Relaxed structures: Pb2SeS

In Pb2SeS, every Pb atom was replaced by Cd, Sn or Hg. Each began in the structure of Pb2SeS, and the atoms and the lattice relaxed within its symmetry.

Pb2SeS (C2/m), relaxed in r2SCANh+SOC:
{"group": "C2/m", "cell": {"a": 14.206, "b": 4.282, "c": 7.412, "beta": 99.98}, "sites": [["Pb", "2b", 0, 0.5, 0], ["Pb", "2c", 0, 0, 0.5], ["Pb", "4i", 0.246, 0, 0.2604], ["S", "4i", 0.1219, 0.5, 0.3744], ["Se", "4i", 0.1283, 0, 0.8754]]}

Cd2SeS (C2/m), relaxed in r2SCAN:
{"group": "C2/m", "cell": {"a": 13.064, "b": 3.94, "c": 6.834, "beta": 100.13}, "sites": [["Cd", "2b", 0, 0.5, 0], ["Cd", "2c", 0, 0, 0.5], ["Cd", "4i", 0.2461, 0, 0.2648], ["S", "4i", 0.1257, 0.5, 0.3724], ["Se", "4i", 0.1251, 0, 0.8675]]}

Cd2SeS (C2/m), relaxed in PBEsol:
{"group": "C2/m", "cell": {"a": 12.935, "b": 3.898, "c": 6.785, "beta": 100.33}, "sites": [["Cd", "2b", 0, 0.5, 0], ["Cd", "2c", 0, 0, 0.5], ["Cd", "4i", 0.2463, 0, 0.2663], ["S", "4i", 0.1254, 0.5, 0.364], ["Se", "4i", 0.1255, 0, 0.8608]]}

Cd2SeS (C2/m), relaxed in HSE06:
{"group": "C2/m", "cell": {"a": 13.073, "b": 3.941, "c": 6.843, "beta": 100.19}, "sites": [["Cd", "2b", 0, 0.5, 0], ["Cd", "2c", 0, 0, 0.5], ["Cd", "4i", 0.2463, 0, 0.2658], ["S", "4i", 0.1261, 0.5, 0.3688], ["Se", "4i", 0.1247, 0, 0.864]]}

Sn2SeS (C2/m), relaxed in r2SCAN:
{"group": "C2/m", "cell": {"a": 13.901, "b": 4.182, "c": 7.228, "beta": 99.82}, "sites": [["S", "4i", 0.1205, 0.5, 0.3727], ["Se", "4i", 0.1291, 0, 0.876], ["Sn", "2b", 0, 0.5, 0], ["Sn", "2c", 0, 0, 0.5], ["Sn", "4i", 0.245, 0, 0.2599]]}

Sn2SeS (C2/m), relaxed in HSE06:
{"group": "C2/m", "cell": {"a": 13.896, "b": 4.181, "c": 7.227, "beta": 99.83}, "sites": [["S", "4i", 0.1205, 0.5, 0.3725], ["Se", "4i", 0.1292, 0, 0.8761], ["Sn", "2b", 0, 0.5, 0], ["Sn", "2c", 0, 0, 0.5], ["Sn", "4i", 0.2448, 0, 0.2597]]}

Hg2SeS (C2/m), unstable to distortion according to a learned potential, relaxed in PBEsol:
{"group": "C2/m", "cell": {"a": 13.394, "b": 3.954, "c": 7.15, "beta": 104.88}, "sites": [["Hg", "2b", 0, 0.5, 0], ["Hg", "2c", 0, 0, 0.5], ["Hg", "4i", 0.2445, 0, 0.2592], ["S", "4i", 0.1253, 0.5, 0.3186], ["Se", "4i", 0.1296, 0, 0.8254]]}

Hg2SeS (C2/m), unstable to distortion according to a learned potential, relaxed in r2SCANh+SOC:
{"group": "C2/m", "cell": {"a": 14.145, "b": 3.97, "c": 7.594, "beta": 110.32}, "sites": [["Hg", "2b", 0, 0.5, 0], ["Hg", "2c", 0, 0, 0.5], ["Hg", "4i", 0.24, 0, 0.2523], ["S", "4i", 0.126, 0.5, 0.301], ["Se", "4i", 0.1392, 0, 0.8058]]}

Hg2SeS (C2/m), unstable to distortion according to a learned potential, relaxed in HSE06:
{"group": "C2/m", "cell": {"a": 14.411, "b": 3.994, "c": 7.771, "beta": 111.66}, "sites": [["Hg", "2b", 0, 0.5, 0], ["Hg", "2c", 0, 0, 0.5], ["Hg", "4i", 0.2398, 0, 0.2492], ["S", "4i", 0.1285, 0.5, 0.2953], ["Se", "4i", 0.1407, 0, 0.8025]]}

Hg2SeS (C2/m), held on the lattice of Pb2SeS, relaxed in r2SCAN:
{"group": "C2/m", "cell": {"a": 14.255, "b": 4.296, "c": 7.436, "beta": 99.97}, "sites": [["Hg", "2b", 0, 0.5, 0], ["Hg", "2c", 0, 0, 0.5], ["Hg", "4i", 0.2366, 0, 0.2517], ["S", "4i", 0.1173, 0.5, 0.2684], ["Se", "4i", 0.1361, 0, 0.7666]]}

Hg2SeS (C2/m), held on the lattice of Pb2SeS, relaxed in PBEsol:
{"group": "C2/m", "cell": {"a": 14.08, "b": 4.244, "c": 7.344, "beta": 99.97}, "sites": [["Hg", "2b", 0, 0.5, 0], ["Hg", "2c", 0, 0, 0.5], ["Hg", "4i", 0.2349, 0, 0.2474], ["S", "4i", 0.1158, 0.5, 0.2749], ["Se", "4i", 0.1368, 0, 0.7739]]}

Hg2SeS (C2/m), held on the lattice of Pb2SeS, relaxed in HSE06:
{"group": "C2/m", "cell": {"a": 14.24, "b": 4.291, "c": 7.431, "beta": 99.99}, "sites": [["Hg", "2b", 0, 0.5, 0], ["Hg", "2c", 0, 0, 0.5], ["Hg", "4i", 0.2368, 0, 0.2513], ["S", "4i", 0.1193, 0.5, 0.2633], ["Se", "4i", 0.1371, 0, 0.7621]]}
